Relaxed structures: ScCoNiGe2

One point defect at a time was put into ScCoNiGe2: Sc-on-Ge antisite; C interstitial. The perfect cell has 25 atoms. Its lattice was held, and the atoms relaxed.

ScCoNiGe2 (I-4m2), spin-polarized, relaxed in r2SCAN:
{"group": "I-4m2", "cell": {"a": 3.885, "c": 9.843}, "sites": [["Co", "2c", 0, 0.5, 0.25], ["Ge", "4e", 0, 0, 0.3766], ["Ni", "2d", 0, 0.5, 0.75], ["Sc", "2a", 0, 0, 0]]}

A neutral Sc-on-Ge antisite in ScCoNiGe2 (I-4m2), 25-atom cell, spin-polarized, relaxed in r2SCAN:
25
Lattice="5.8275 1.9425 -4.9217 1.9425 -5.8275 -4.9217 -5.8275 -1.9425 -4.9217" pbc="T T T"
Sc 1.975 -5.784 -14.691
Co 0.006 -5.873 -12.265
Ni 1.942 -3.885 -12.266
Sc 0.051 -3.909 -9.812
Sc 3.834 -3.861 -9.812
Ge -1.942 -1.942 -8.701
Ge -1.953 -5.785 -8.595
Ge 1.992 -5.8 -8.61
Ge 1.893 -1.97 -8.61
Ge 5.838 -1.985 -8.595
Ni 0.02 -5.671 -7.483
Ni 3.865 -2.099 -7.483
Co 1.806 0.001 -7.489
Co 1.942 -3.885 -7.337
Co -1.949 -3.839 -7.344
Ni -0.037 -1.954 -7.34
Sc 3.885 0 -6.394
Ge -3.892 -3.879 -6.101
Ge -0.005 -3.885 -6.086
Ge 3.89 -3.885 -6.086
Ge 0.007 -0.006 -6.101
Sc -1.942 -1.942 -4.913
Sc 1.91 -1.986 -4.847
Co 0.136 -1.943 -2.567
Ni 1.979 0.012 -2.418

A neutral Sc-on-Ge antisite in ScCoNiGe2 (I-4m2), 25-atom cell, spin-polarized, relaxed in PBEsol:
25
Lattice="5.7238 1.9079 -4.9798 1.9079 -5.7238 -4.9798 -5.7238 -1.9079 -4.9798" pbc="T T T"
Sc 1.939 -5.69 -14.867
Co 0.027 -5.779 -12.42
Ni 1.908 -3.816 -12.394
Sc 0.041 -3.834 -9.922
Sc 3.775 -3.797 -9.922
Ge -1.908 -1.908 -8.844
Ge -1.931 -5.679 -8.718
Ge 1.945 -5.696 -8.722
Ge 5.747 -1.953 -8.718
Ge 1.87 -1.936 -8.722
Ni 0.001 -5.547 -7.575
Ni 3.815 -2.085 -7.575
Co 1.764 0.002 -7.563
Co -1.935 -3.76 -7.441
Co 1.908 -3.816 -7.415
Ni -0.046 -1.935 -7.435
Sc 3.816 0 -6.488
Ge -3.823 -3.8 -6.143
Ge -0.017 -3.823 -6.138
Ge 3.833 -3.809 -6.138
Ge 0.007 -0.016 -6.143
Sc -1.908 -1.908 -4.96
Sc 1.877 -1.942 -4.908
Co 0.143 -1.909 -2.583
Ni 1.954 0.027 -2.456

A neutral C interstitial in ScCoNiGe2 (I-4m2), 25-atom cell, spin-polarized, relaxed in r2SCAN:
26
Lattice="5.8275 1.9425 -4.9217 1.9425 -5.8275 -4.9217 -5.8275 -1.9425 -4.9217" pbc="T T T"
Ni 1.866 -3.934 -12.359
Co -0.075 -5.827 -12.338
Ge 1.798 -5.782 -11.034
Sc -0.111 -3.872 -9.881
Sc 3.79 -3.93 -9.904
Ge 1.868 -1.942 -8.886
Ge -2.005 -5.873 -8.63
Ge 1.855 -5.782 -8.63
Ge 5.723 -1.953 -8.646
Ge -1.988 -1.932 -8.646
Ni -0.075 -5.827 -7.406
Co -1.976 -3.889 -7.448
Ni -0.006 -1.944 -7.374
Ni 3.742 -1.941 -7.374
Co 1.871 -3.782 -7.328
Co 1.865 -0.103 -7.328
C 1.868 -1.942 -6.828
Ge -3.96 -3.885 -6.324
Ge -0.133 -3.943 -6.122
Ge 3.88 -3.93 -6.112
Ge 3.869 0.058 -6.122
Sc 1.888 -5.782 -4.982
Sc -1.981 -1.956 -4.959
Sc 1.868 -1.942 -4.704
Co -0.116 -1.938 -2.526
Ni 1.87 0.049 -2.516

A neutral C interstitial in ScCoNiGe2 (I-4m2), 25-atom cell, spin-polarized, relaxed in PBEsol:
26
Lattice="5.7238 1.9079 -4.9798 1.9079 -5.7238 -4.9798 -5.7238 -1.9079 -4.9798" pbc="T T T"
Co -0.073 -5.724 -12.488
Ni 1.833 -3.863 -12.512
Ge 1.758 -5.679 -11.143
Sc -0.102 -3.796 -9.982
Sc 3.722 -3.849 -10.01
Ge 1.835 -1.908 -8.999
Ge -1.959 -1.894 -8.773
Ge 5.628 -1.922 -8.773
Ge -1.966 -5.784 -8.747
Ge 1.819 -5.664 -8.747
Ni -0.073 -5.724 -7.494
Co -1.948 -3.824 -7.549
Ni -0.04 -1.907 -7.461
Ni 3.709 -1.909 -7.461
Co 1.844 -3.706 -7.383
Co 1.825 -0.11 -7.383
C 1.835 -1.908 -6.936
Ge -3.889 -3.816 -6.377
Ge -0.139 -3.868 -6.184
Ge 3.819 -3.861 -6.163
Ge 3.808 0.052 -6.184
Sc 1.855 -5.691 -5.03
Sc -1.953 -1.928 -5.002
Sc 1.835 -1.908 -4.804
Co -0.106 -1.9 -2.569
Ni 1.837 0.047 -2.552
